Crystal record: HfVTi2O8 (P422)

This crystal was derived from HfZrTi2O8 (P222; itself made from HfO2 by substitution) by replacing Zr by V.

Method
The geometry is from PBEsol (VASP, 520 eV cutoff) under symmetry constraints. Values from the machine-learned potential PET-OMat-S follow a separate relaxation.

Computing times, on virtual CPUs of a shared server
Method | k-points | One run
PBEsol (VASP) | 6×6×6 | 4.6 min on 2 CPUs
PET-OMat-S | n/a | under 1 s on 1 CPU
One run is the wall time to compute the 12-atom cell from scratch, at fixed geometry with those k-points, plus any analysis of its bands, orbitals and charges, which differs between methods.

A machine-learned potential finds that this structure, once disturbed, distorts and gains at least 71 meV per atom. PBEsol often misses the gap of magnetic compounds like this one. The spins were started parallel, and another order may lie lower.

Properties
Method | Formation energy (eV/atom) | Spin moment per atom (μB) | Volume per atom (Å³)
PBEsol | −2.966 | 0.08 | 9.68
PET-OMat-S | n/a | n/a | 10.11

It has no band gap in PBEsol.

Stability
At 0 K, PET-OMat-S finds it unstable against strain.

Structure
The crystal is tetragonal (P422). Its primitive cell in extended XYZ format, in Å:
12
Lattice="4.9205 0 0 0 4.7957 0 0 0 4.9205" pbc="T T T"
O 3.475 1.246 3.419
O 0.958 1.246 3.906
O 1.445 1.246 1.502
O 3.962 1.246 1.015
O 1.445 3.549 3.419
O 3.962 3.549 3.906
O 3.475 3.549 1.502
O 0.958 3.549 1.015
Ti 0 0 0
Ti 2.46 0 2.46
V 0 2.398 2.46
Hf 2.46 2.398 0

Hf has 8 O at 2.15 Å; Ti has 8 O at 1.87 to 2.43 Å; V has 8 O at 2.08 Å.